Cubic In3Zn from first principles

This crystal was derived from In3Ga (Pm-3m) by replacing Ga by Zn.

How was it computed?
Our DFT code relaxed the cell in r2SCAN, with our DFT code's soft PAW datasets, plane waves to 500 eV, Gaussian smearing of 0.1 eV. A copy was also relaxed with PBEsol (our DFT code).

Computing times, on virtual CPUs of a shared AMD EPYC server
Method | k-points | One run
r2SCAN (our DFT code) | 8×8×8 | 18 s on 1 CPU
PBEsol (our DFT code) | 8×8×8 | 13 s on 1 CPU
r2SCAN+D3(BJ)-ATM (our DFT code) | 8×8×8 | 13 s on 1 CPU
TM (VASP) | 8×8×8 | not given
HSE06 (our DFT code) | 7×7×7 | 30 s on 2 CPUs
HISS+SOC (our DFT code) | 7×7×7 | 60 s on 8 CPUs
One run is the wall time to compute the 4-atom cell from scratch, at fixed geometry with those k-points, plus any analysis of its bands, orbitals and charges, which differs between methods.

A machine-learned potential finds that this structure, once disturbed, distorts and gains at least 33 meV per atom. The plasma energy is the unscreened one, from the bands' slopes on the Fermi surface, which was sampled on a fine grid of its own, and not on the k-mesh. It is not the plasmon's energy, which is shifted by transitions between bands. Among metals that have been measured, Drude fits to optical data mostly come within 10% of such values for simple and noble metals. They are up to about 40% lower for transition metals and their compounds, and lower still for strongly correlated ones. The product ρλ of resistivity and mean free path follows from the Fermi surface alone, which was sampled on a fine grid of its own, and not on the k-mesh. It assumes one mean free path λ for all electrons, and gives neither ρ nor λ by itself. The smaller it is, the less resistivity a thin film's or wire's surfaces add. As a guide to real films it is rough: among metals that have been measured, fits to resistivity against thickness match it for some, and are larger for most, at times tenfold.

Where are the atoms?
Cubic, Pm-3m (No. 221), with a = 4.533 Å
Zn 1a (0, 0, 0)
In 3c (0, 1/2, 1/2)

What does the calculation predict?
Method | Formation energy (eV/atom) | Volume per atom (Å³) | Drude plasma energy (mean over directions), in eV | Resistivity times mean free path, ρλ (mean over directions), in 10⁻¹⁶ Ω m²
r2SCAN | 0.099 | 23.28 | 10.59 | 7.38
PBEsol | 0.091 | 22.77 | 10.57 | 7.10

It has no band gap in r2SCAN, and the states at the Fermi level are mainly In p and In s. It has none in HSE06 or HISS+SOC either.

What is known of its stability?
At 0 K, the machine-learned potential PET-OMAD-S finds a vibration that is very soft or unstable. In r2SCAN it is unstable against its elements.